Relaxed structures: InP

Films of InP with (110) faces were cut to different thicknesses. Each has the bulk's composition, and bare surfaces. The in-plane lattice was held at the bulk's, and all atoms relaxed.

The (110) surface of InP (F-43m), 6.2 Å film, relaxed in PBEsol (GPAW):
6
Lattice="4.1503 0 0 0 5.8694 0 0 0 17.157" pbc="T T F"
P 0 1.444 6.272
In 2.075 2.728 6.857
In 0 0.254 8.579
P 2.075 4.608 8.579
In 2.075 2.728 10.3
P 0 1.444 10.885

The (110) surface of InP (F-43m), 8.3 Å film, relaxed in PBEsol (GPAW):
8
Lattice="4.1503 0 0 0 5.8694 0 0 0 19.2355" pbc="T T F"
P 0 1.453 6.253
In 2.075 2.667 6.983
In 0 0.143 8.44
P 2.075 4.542 8.65
P 0 1.608 10.586
In 2.075 3.077 10.795
In 0 5.601 12.253
P 2.075 4.387 12.983

The (110) surface of InP (F-43m), 10.4 Å film, relaxed in PBEsol (GPAW):
10
Lattice="4.1503 0 0 0 5.8694 0 0 0 21.314" pbc="T T F"
P 0 1.398 6.275
In 2.075 2.632 6.946
In 0 0.14 8.506
P 2.075 4.535 8.585
P 0 1.552 10.657
In 2.075 3.047 10.657
P 2.075 4.535 12.729
In 0 0.14 12.808
In 2.075 2.632 14.368
P 0 1.398 15.039

The (110) surface of InP (F-43m), 12.5 Å film, relaxed in PBEsol (GPAW):
12
Lattice="4.1503 0 0 0 5.8694 0 0 0 23.3925" pbc="T T F"
P 0 1.394 6.263
In 2.075 2.617 6.964
In 0 0.106 8.472
P 2.075 4.509 8.617
P 0 1.55 10.605
In 2.075 3.03 10.714
In 0 0.096 12.678
P 2.075 4.485 12.788
P 0 1.574 14.776
In 2.075 3.041 14.921
In 0 5.551 16.429
P 2.075 4.329 17.129
